Hexagonal TaNb2MoS8 from first principles

The starting structure is that of MoS2 (P6_3/mmc), with 1/2 of the Mo replaced by Nb and 1/4 of the Mo replaced by Ta in one ordered arrangement.

Method
Structure relaxed by r2SCAN+D3(BJ) in the program VASP. Also run on that structure: the hybrid HSE06+D3(BJ) (VASP).

Computing times, on virtual CPUs of a shared Intel Xeon server
Method | k-points | One run
r2SCAN+D3(BJ) (VASP) | 10×10×1 | not given
r2SCAN+D3(BJ) (GPAW) | 10×10×1 | 1.9 min on 8 CPUs
MS-B86bl (VASP) | 10×10×1 | not given
r2SCAN+rVV10 (VASP) | 10×10×1 | not given
HSE06+D3(BJ) (VASP) | 10×10×1 | not given
One run is the wall time to compute the 12-atom cell from scratch, at fixed geometry with those k-points, plus any analysis of its bands, orbitals and charges, which differs between methods. HSE06+D3(BJ) (VASP) takes its exact exchange from every second k-point along each axis.

The formation energy's elemental references include the S8 molecule. HSE06+D3(BJ) tends to make a metal's bands too wide and its moments too large, so a GGA is often nearer to measurement. The density of states is a broadened average over interpolated bands, and can be 20% or more from the value at the Fermi level itself. The k-mesh alone can make changes of about 3% in the density of states, so its trend here is hardly resolved.

Structure
The crystal is hexagonal (P-6m2). Its primitive cell in fractional coordinates:
a, b, c = 3.287, 3.287, 24.449 Å; α, β, γ = 90°, 90°, 120°
S 0.6667 0.3333 0.1852
S 0.3333 0.6667 0.062
S 0.6667 0.3333 0.3133
S 0.3333 0.6667 0.938
S 0.6667 0.3333 0.6867
S 0.3333 0.6667 0.5639
S 0.6667 0.3333 0.8148
S 0.3333 0.6667 0.4361
Nb 0.3333 0.6667 0.2493
Nb 0.3333 0.6667 0.7507
Mo 0.6667 0.3333 0
Ta 0.6667 0.3333 0.5

Properties
Property | r2SCAN+D3(BJ) | HSE06+D3(BJ)
Formation energy (eV/atom) | −1.198 | n/a
Volume per atom (Å³) | 19.07 | n/a
Density of states within 0.4 eV of E_F (states/eV per atom) | 0.51 | 0.43

It has no band gap in r2SCAN+D3(BJ), and the states at the Fermi level are mainly Nb d and Ta d. It has none in HSE06+D3(BJ) either. The tight-binding model GFN1-xTB disagrees on the volume per atom, giving 16.81 Å³.